Crystal record: CsLiSeO4 (F-43m)

The starting structure is a calculated one from the Open Quantum Materials Database.

VASP relaxed the cell in HSE06, with PBE PAW potentials (Li_sv, O, Se, Cs_sv), a 520 eV cutoff, Gaussian smearing of 0.02 eV, 25% exact exchange screened at 0.2 1/Å. That geometry also served for RPA@r2SCAN (VASP). A copy was also relaxed with r2SCAN (VASP).

Computing times, on virtual CPUs of a shared AMD EPYC server
Method | k-points | One run
HSE06 (VASP) | 5×5×5 | 5.8 min on 8 CPUs
r2SCAN (VASP) | 5×5×5 | 68 s on 1 CPU
MN15-L (VASP) | 5×5×5 | 8.8 min on 1 CPU
LAK (VASP) | 5×5×5 | 89 s on 1 CPU
DSH (VASP) | 3×3×3 | 2.9 min on 1 CPU
RPA@r2SCAN (VASP) | n/a | 31 min on 16 CPUs
HSE06+BSE (VASP) | 6×6×6 | 12 min on 16 CPUs
One run is the wall time to compute the 7-atom cell from scratch, at fixed geometry with those k-points, plus any analysis of its bands, orbitals and charges, which differs between methods. One run of DSH (VASP) leaves out the run for its permittivity. The time of a method with +BSE in its name includes its semilocal bands and screening, but not the run whose gap it borrows. The RPA's time for a cell covers about twenty starts of its program, on the primitive cell and several k-meshes, which count as one run.

The RPA's numerical error is about 5 meV per atom in a crystal with a clear gap and 15 in one without, or at times three times that, so it doesn't resolve smaller differences.

The crystal is cubic (F-43m). Its primitive cell in extended XYZ format, in Å:
7
Lattice="0 4.0851 4.0851 4.0851 0 4.0851 4.0851 4.0851 0" pbc="T T T"
Li 6.128 6.128 6.128
O 3.141 5.029 3.141
O 3.141 3.141 5.029
O 5.029 5.029 5.029
O 5.029 3.141 3.141
Se 4.085 4.085 4.085
Cs 0 0 0

Band gap (eV): HSE06 gives 6.14, r2SCAN gives 4.86
Formation energy (eV/atom): HSE06 gives −1.500, r2SCAN gives −1.589, RPA@r2SCAN gives −1.629
Volume per atom (Å³): HSE06 gives 19.48, r2SCAN gives 19.28
Harmonic-mean electron mass (m_e): r2SCAN gives 0.662

In HSE06 the valence edge is mainly O p; the conduction edge is mainly O p and O s. The hybrid DSH in the program VASP disagrees on the band gap, giving 9.18 eV. MN15-L in the program VASP disagrees on the harmonic-mean electron mass, giving 0.941 m_e. Excitons were added by the Bethe-Salpeter equation (HSE06+BSE, in VASP), on PBEsol bands moved rigidly to the gap of HSE06. In tests, such excitons' binding energies lay up to 35% above those of published calculations. The ions are held still. In a polar crystal their screening weakens the real binding, at times severalfold if it is well under 1 eV. The equation's k-mesh and limited bands can put its refractive index 5% off, or 10% near the absorption edge. HSE06's gap is often 1 to 3 eV too narrow in a wide-gap crystal, and about 1 eV in a thin film, which puts the excitons too low by as much, and an index up to 15% too high. In HSE06+BSE, the lowest direct exciton's binding energy is 2.54 eV, the lowest bright exciton's energy is 5.22 eV and the mean refractive index at 589 nm is 1.63. The binding energy counts from the smallest direct gap, and that exciton is dark or weak.

At 0 K, PBEsol in the program VASP finds it unstable, with imaginary vibration at the zone centre (down to 76i cm⁻¹).